Relaxed structures: ZrNi12

In ZrNi12, one Ni atom in 24 (12-fold site) was replaced by Cu or Au. All runs used one cell of 26 atoms, in which the atoms and the lattice relaxed.

ZrNi12 (C2/m), spin-polarized, relaxed in r2SCAN:
{"group": "C2/m", "cell": {"a": 9.256, "b": 8.018, "c": 4.63, "beta": 120.0}, "sites": [["Ni", "4e", 0.25, 0.25, 0], ["Ni", "4f", 0.25, 0.25, 0.5], ["Ni", "4g", 0, 0.3522, 0], ["Ni", "4h", 0, 0.217, 0.5], ["Ni", "4i", 0.1478, 0.5, 0.6478], ["Ni", "4i", 0.217, 0, 0.717], ["Zr", "2a", 0, 0, 0]]}

ZrNi12 (started in C2/m), spin-polarized, relaxed in PBEsol (doubtful: it relaxed to a cell whose proportions differ from the given one's by over 8%):
{"group": "I4/mmm", "cell": {"a": 7.991, "c": 4.602}, "sites": [["Ni", "8f", 0.25, 0.25, 0.25], ["Ni", "8i", 0, 0.3516, 0], ["Ni", "8j", 0, 0.2167, 0.5], ["Zr", "2a", 0, 0, 0]]}

Cu substituting for Ni (12-fold site) in ZrNi12 (C2/m), 1 in 24, spin-polarized, relaxed in r2SCAN:
26
Lattice="-4.017 4.0103 -2.3171 -4.017 -4.0103 -2.3171 -4.0165 4.0103 6.9505" pbc="T T T"
Zr -8.017 0 -4.609
Ni -6.034 -1.989 -3.478
Ni -6.034 1.989 -3.478
Ni -4.031 -1.192 -2.316
Ni -6.279 0 -2.31
Ni -4.031 1.192 -2.316
Ni -8.039 1.739 -2.317
Ni -6.03 2.003 -1.158
Zr -8.012 0 -0.026
Ni -5.191 0 0.008
Ni -2.819 0 0.002
Ni -4.022 2.271 0
Ni -8.033 2.824 -0.004
Ni -5.774 4.01 0
Ni -6.026 -1.999 1.159
Ni -10.047 2.024 1.158
Ni -6.026 1.999 1.159
Ni -2.013 2.008 1.159
Ni -6.323 0 2.312
Ni -4.016 1.186 2.313
Ni -8.033 1.778 2.314
Ni -9.209 4.01 2.311
Ni -6.827 4.01 2.318
Ni -6.03 1.986 3.475
Ni -4.016 2.233 4.631
Cu -5.746 4.01 4.634

Cu substituting for Ni (12-fold site) in ZrNi12 (C2/m), 1 in 24, spin-polarized, relaxed in PBEsol (doubtful: it relaxed to a cell whose proportions differ from the given one's by over 8%):
26
Lattice="-4.0029 3.9975 -2.3036 -4.0029 -3.9975 -2.3036 -4.002 3.9975 6.9091" pbc="T T T"
Zr -7.987 0 -4.584
Ni -6.012 -1.985 -3.456
Ni -6.012 1.985 -3.456
Ni -4.015 -1.195 -2.302
Ni -6.267 0 -2.298
Ni -4.015 1.195 -2.302
Ni -8.009 1.734 -2.303
Ni -6.008 1.998 -1.151
Zr -7.982 0 -0.024
Ni -5.179 0 0.003
Ni -2.808 0 0.008
Ni -4.006 2.264 0.001
Ni -8.006 2.809 -0.003
Ni -5.74 3.997 0
Ni -6.005 -1.995 1.151
Ni -10.012 2.016 1.151
Ni -6.005 1.995 1.151
Ni -2.005 2 1.153
Ni -6.291 0 2.297
Ni -4.004 1.188 2.301
Ni -8.006 1.764 2.301
Ni -9.181 3.997 2.301
Ni -6.803 3.997 2.295
Ni -6.009 1.982 3.454
Ni -4.003 2.234 4.605
Cu -5.733 3.997 4.605

Au substituting for Ni (12-fold site) in ZrNi12 (C2/m), 1 in 24, spin-polarized, relaxed in r2SCAN:
26
Lattice="-4.0222 4.073 -2.3202 -4.0222 -4.073 -2.3202 -4.0442 4.073 6.9988" pbc="T T T"
Zr -8 0 -4.561
Ni -6.065 -1.953 -3.468
Ni -6.065 1.953 -3.468
Ni -4.06 -1.225 -2.297
Ni -6.299 0 -2.254
Ni -4.06 1.225 -2.297
Ni -8.046 1.785 -2.287
Ni -6.026 -2.048 -1.14
Ni -10.045 2.037 -1.136
Ni -6.026 2.048 -1.14
Zr -7.999 0 -0.064
Ni -5.204 0 0.028
Ni -4.024 2.288 0.033
Ni -8.048 2.893 -0.002
Ni -5.728 4.073 0.012
Ni -2.831 0 0.094
Ni -6.023 2.036 1.184
Ni -10.12 2.168 1.188
Ni -6.843 4.073 2.217
Ni -6.449 0 2.268
Ni -4.025 1.18 2.319
Ni -8.061 1.945 2.314
Ni -9.255 4.073 2.389
Ni -6.098 1.905 3.508
Ni -4.039 2.128 4.634
Au -5.701 4.073 4.646

Au substituting for Ni (12-fold site) in ZrNi12 (C2/m), 1 in 24, spin-polarized, relaxed in PBEsol (doubtful: it relaxed to a cell whose proportions differ from the given one's by over 8%):
26
Lattice="-4.0074 4.0553 -2.3131 -4.0074 -4.0553 -2.3131 -4.0171 4.0553 6.9562" pbc="T T T"
Zr -7.964 0 -4.547
Ni -6.039 -1.943 -3.458
Ni -6.039 1.943 -3.458
Ni -4.036 -1.221 -2.29
Ni -6.285 0 -2.253
Ni -4.036 1.221 -2.29
Ni -8.02 1.773 -2.29
Ni -6.009 2.034 -1.143
Zr -7.964 0 -0.07
Ni -5.187 0 0.02
Ni -4.012 2.282 0.024
Ni -8.019 2.868 -0.014
Ni -5.719 4.055 0.003
Ni -2.811 0 0.077
Ni -6.009 -2.025 1.162
Ni -6.009 2.025 1.162
Ni -2.001 2.022 1.17
Ni -10.061 2.142 1.162
Ni -6.797 4.055 2.231
Ni -6.407 0 2.254
Ni -4.012 1.187 2.299
Ni -8.02 1.923 2.302
Ni -9.203 4.055 2.344
Ni -6.054 1.914 3.475
Ni -4.013 2.132 4.615
Au -5.665 4.055 4.628
